Relaxed structures: Zr2Ti2CrN5

One point defect at a time was put into Zr2Ti2CrN5: Ti vacancy (site 1 of 2); Zr-on-Cr antisite; Zr vacancy (site 2 of 2). The perfect cell has 40 atoms. Its lattice was held, and the atoms relaxed.

Zr2Ti2CrN5 (R3m), spin-polarized, relaxed in r2SCAN+rVV10:
{"group": "R3m", "cell": {"a": 3.092, "c": 37.46}, "sites": [["Cr", "3a", 0, 0, 0.8037], ["N", "3a", 0, 0, 0.107], ["N", "3a", 0, 0, 0.2941], ["N", "3a", 0, 0, 0.5003], ["N", "3a", 0, 0, 0.7012], ["N", "3a", 0, 0, 0.897], ["Ti", "3a", 0, 0, 0.1993], ["Ti", "3a", 0, 0, 0.5959], ["Zr", "3a", 0, 0, 0.4036], ["Zr", "3a", 0, 0, 0.9977]]}

A neutral Ti vacancy (site 1 of 2) in Zr2Ti2CrN5 (R3m), 40-atom cell, spin-polarized, relaxed in r2SCAN:
{"group": "R3m", "cell": {"a": 6.195, "c": 37.535}, "sites": [["Cr", "3a", 0, 0, 0.1965], ["Cr", "9b", 0.1693, 0.3386, 0.5276], ["N", "3a", 0, 0, 0.1031], ["N", "3a", 0, 0, 0.2988], ["N", "3a", 0, 0, 0.4995], ["N", "3a", 0, 0, 0.7065], ["N", "3a", 0, 0, 0.8926], ["N", "9b", 0.0019, 0.5009, 0.7058], ["N", "9b", 0.0165, 0.5082, 0.1015], ["N", "9b", 0.1677, 0.3354, 0.6318], ["N", "9b", 0.1685, 0.3369, 0.2275], ["N", "9b", 0.1758, 0.3515, 0.8338], ["Ti", "3a", 0, 0, 0.4023], ["Ti", "9b", 0.0025, 0.5013, 0.801], ["Ti", "9b", 0.0117, 0.5058, 0.4059], ["Zr", "3a", 0, 0, 0.0027], ["Zr", "3a", 0, 0, 0.5964], ["Zr", "9b", 0, 0.5, 0.5959], ["Zr", "9b", 0.1677, 0.3354, 0.3355]]}

A neutral Ti vacancy (site 1 of 2) in Zr2Ti2CrN5 (R3m), 40-atom cell, spin-polarized, relaxed in PBEsol:
{"group": "R3m", "cell": {"a": 6.161, "c": 36.843}, "sites": [["Cr", "3a", 0, 0, 0.8028], ["Cr", "9b", 0.0044, 0.5022, 0.8055], ["N", "3a", 0, 0, 0.1086], ["N", "3a", 0, 0, 0.2933], ["N", "3a", 0, 0, 0.4997], ["N", "3a", 0, 0, 0.7018], ["N", "3a", 0, 0, 0.8963], ["N", "9b", 0.0008, 0.5004, 0.7019], ["N", "9b", 0.0027, 0.5013, 0.1075], ["N", "9b", 0.0145, 0.5073, 0.4991], ["N", "9b", 0.168, 0.336, 0.6272], ["N", "9b", 0.1741, 0.3483, 0.2313], ["Ti", "3a", 0, 0, 0.5968], ["Ti", "9b", 0.1678, 0.3356, 0.5306], ["Ti", "9b", 0.1716, 0.3432, 0.9274], ["Zr", "3a", 0, 0, 0.4051], ["Zr", "3a", 0, 0, 0.9977], ["Zr", "9b", 0.0001, 0.5, 0.4054], ["Zr", "9b", 0.001, 0.5005, 0.9977]]}

A neutral Ti vacancy (site 1 of 2) in Zr2Ti2CrN5 (R3m), 40-atom cell, spin-polarized, relaxed in r2SCAN+rVV10:
{"group": "R3m", "cell": {"a": 6.183, "c": 37.46}, "sites": [["Cr", "3a", 0, 0, 0.1965], ["Cr", "9b", 0.1693, 0.3385, 0.5276], ["N", "3a", 0, 0, 0.1031], ["N", "3a", 0, 0, 0.2988], ["N", "3a", 0, 0, 0.4995], ["N", "3a", 0, 0, 0.7065], ["N", "3a", 0, 0, 0.8925], ["N", "9b", 0.002, 0.501, 0.7059], ["N", "9b", 0.0161, 0.508, 0.1016], ["N", "9b", 0.1677, 0.3353, 0.6318], ["N", "9b", 0.1685, 0.3369, 0.2273], ["N", "9b", 0.1755, 0.351, 0.8337], ["Ti", "3a", 0, 0, 0.4023], ["Ti", "9b", 0.0025, 0.5012, 0.8011], ["Ti", "9b", 0.0114, 0.5057, 0.4059], ["Zr", "3a", 0, 0, 0.0027], ["Zr", "3a", 0, 0, 0.5963], ["Zr", "9b", 0, 0.5, 0.5959], ["Zr", "9b", 0.1676, 0.3353, 0.3355]]}

A neutral Zr-on-Cr antisite in Zr2Ti2CrN5 (R3m), 40-atom cell, spin-polarized, relaxed in r2SCAN:
{"group": "R3m", "cell": {"a": 6.195, "c": 37.535}, "sites": [["Cr", "9b", 0.0002, 0.5001, 0.1966], ["N", "3a", 0, 0, 0.1024], ["N", "3a", 0, 0, 0.3], ["N", "3a", 0, 0, 0.4993], ["N", "3a", 0, 0, 0.7055], ["N", "3a", 0, 0, 0.8935], ["N", "9b", 0.0012, 0.5006, 0.7056], ["N", "9b", 0.0137, 0.5069, 0.498], ["N", "9b", 0.1667, 0.3334, 0.6335], ["N", "9b", 0.167, 0.334, 0.4351], ["N", "9b", 0.1714, 0.3427, 0.228], ["Ti", "3a", 0, 0, 0.4041], ["Ti", "3a", 0, 0, 0.8003], ["Ti", "9b", 0.1667, 0.3334, 0.7375], ["Ti", "9b", 0.1711, 0.3422, 0.1315], ["Zr", "3a", 0, 0, 0.0024], ["Zr", "3a", 0, 0, 0.1953], ["Zr", "3a", 0, 0, 0.5979], ["Zr", "9b", 0.0006, 0.5003, 0.0026], ["Zr", "9b", 0.0018, 0.5009, 0.5981]]}

A neutral Zr-on-Cr antisite in Zr2Ti2CrN5 (R3m), 40-atom cell, spin-polarized, relaxed in PBEsol:
{"group": "R3m", "cell": {"a": 6.161, "c": 36.843}, "sites": [["Cr", "9b", 0.0004, 0.5002, 0.8029], ["N", "3a", 0, 0, 0.1078], ["N", "3a", 0, 0, 0.2941], ["N", "3a", 0, 0, 0.5002], ["N", "3a", 0, 0, 0.7008], ["N", "3a", 0, 0, 0.8972], ["N", "9b", 0, 0.5, 0.8978], ["N", "9b", 0.0005, 0.5003, 0.7004], ["N", "9b", 0.0104, 0.5052, 0.1059], ["N", "9b", 0.1673, 0.3347, 0.6275], ["N", "9b", 0.1737, 0.3474, 0.8352], ["Ti", "3a", 0, 0, 0.1981], ["Ti", "3a", 0, 0, 0.5965], ["Ti", "9b", 0.0003, 0.5002, 0.5959], ["Ti", "9b", 0.0113, 0.5056, 0.2007], ["Zr", "3a", 0, 0, 0.4033], ["Zr", "3a", 0, 0, 0.8049], ["Zr", "3a", 0, 0, 0.9973], ["Zr", "9b", 0.167, 0.334, 0.3306], ["Zr", "9b", 0.1682, 0.3363, 0.7364]]}

A neutral Zr-on-Cr antisite in Zr2Ti2CrN5 (R3m), 40-atom cell, spin-polarized, relaxed in r2SCAN+rVV10:
{"group": "R3m", "cell": {"a": 6.183, "c": 37.46}, "sites": [["Cr", "9b", 0.0002, 0.5001, 0.1966], ["N", "3a", 0, 0, 0.1024], ["N", "3a", 0, 0, 0.2999], ["N", "3a", 0, 0, 0.4993], ["N", "3a", 0, 0, 0.7056], ["N", "3a", 0, 0, 0.8934], ["N", "9b", 0.0011, 0.5006, 0.7056], ["N", "9b", 0.0137, 0.5069, 0.498], ["N", "9b", 0.1667, 0.3334, 0.6335], ["N", "9b", 0.167, 0.3339, 0.4351], ["N", "9b", 0.1715, 0.343, 0.2279], ["Ti", "3a", 0, 0, 0.4041], ["Ti", "3a", 0, 0, 0.8002], ["Ti", "9b", 0.1667, 0.3334, 0.7374], ["Ti", "9b", 0.171, 0.342, 0.1316], ["Zr", "3a", 0, 0, 0.0024], ["Zr", "3a", 0, 0, 0.1953], ["Zr", "3a", 0, 0, 0.5979], ["Zr", "9b", 0.0006, 0.5003, 0.0027], ["Zr", "9b", 0.0017, 0.5009, 0.5981]]}

A neutral Zr vacancy (site 2 of 2) in Zr2Ti2CrN5 (R3m), 40-atom cell, spin-polarized, relaxed in r2SCAN:
{"group": "R3m", "cell": {"a": 6.195, "c": 37.535}, "sites": [["Cr", "3a", 0, 0, 0.6965], ["Cr", "9b", 0.0061, 0.503, 0.6984], ["N", "3a", 0, 0, 0], ["N", "3a", 0, 0, 0.2052], ["N", "3a", 0, 0, 0.3936], ["N", "3a", 0, 0, 0.6025], ["N", "3a", 0, 0, 0.7982], ["N", "9b", 0.001, 0.5005, 0.6027], ["N", "9b", 0.002, 0.501, 0.9989], ["N", "9b", 0.0105, 0.5053, 0.3929], ["N", "9b", 0.1685, 0.3369, 0.5384], ["N", "9b", 0.1733, 0.3466, 0.1337], ["Ti", "3a", 0, 0, 0.3007], ["Ti", "3a", 0, 0, 0.9037], ["Ti", "9b", 0, 0.5, 0.301], ["Ti", "9b", 0.0042, 0.5021, 0.9041], ["Zr", "3a", 0, 0, 0.5042], ["Zr", "9b", 0.1671, 0.3343, 0.4295], ["Zr", "9b", 0.1691, 0.3381, 0.8339]]}

A neutral Zr vacancy (site 2 of 2) in Zr2Ti2CrN5 (R3m), 40-atom cell, spin-polarized, relaxed in PBEsol:
{"group": "R3m", "cell": {"a": 6.161, "c": 36.843}, "sites": [["Cr", "3a", 0, 0, 0.3049], ["Cr", "9b", 0.1693, 0.3386, 0.6351], ["N", "3a", 0, 0, 0.2023], ["N", "3a", 0, 0, 0.3969], ["N", "3a", 0, 0, 0.608], ["N", "3a", 0, 0, 0.7946], ["N", "3a", 0, 0, 0.9996], ["N", "9b", 0, 0.5, 0.3967], ["N", "9b", 0.0032, 0.5016, 0.7946], ["N", "9b", 0.0115, 0.5058, 0.2003], ["N", "9b", 0.1673, 0.3346, 0.3336], ["N", "9b", 0.1698, 0.3397, 0.9414], ["Ti", "3a", 0, 0, 0.096], ["Ti", "3a", 0, 0, 0.6975], ["Ti", "9b", 0.167, 0.3341, 0.0305], ["Ti", "9b", 0.1676, 0.3353, 0.4295], ["Zr", "3a", 0, 0, 0.4964], ["Zr", "9b", 0.0002, 0.5001, 0.9053], ["Zr", "9b", 0.0042, 0.5021, 0.4992]]}

A neutral Zr vacancy (site 2 of 2) in Zr2Ti2CrN5 (R3m), 40-atom cell, spin-polarized, relaxed in r2SCAN+rVV10:
{"group": "R3m", "cell": {"a": 6.183, "c": 37.46}, "sites": [["Cr", "3a", 0, 0, 0.6965], ["Cr", "9b", 0.006, 0.503, 0.6984], ["N", "3a", 0, 0, 0.2052], ["N", "3a", 0, 0, 0.3935], ["N", "3a", 0, 0, 0.6025], ["N", "3a", 0, 0, 0.7982], ["N", "3a", 0, 0, 0], ["N", "9b", 0.0009, 0.5005, 0.6028], ["N", "9b", 0.0019, 0.501, 0.9989], ["N", "9b", 0.0098, 0.5049, 0.3929], ["N", "9b", 0.1684, 0.3369, 0.5385], ["N", "9b", 0.1731, 0.3462, 0.1336], ["Ti", "3a", 0, 0, 0.3008], ["Ti", "3a", 0, 0, 0.9037], ["Ti", "9b", 0.0039, 0.5019, 0.9041], ["Ti", "9b", 0.1667, 0.3333, 0.6344], ["Zr", "3a", 0, 0, 0.5042], ["Zr", "9b", 0.1671, 0.3342, 0.4294], ["Zr", "9b", 0.169, 0.338, 0.8339]]}
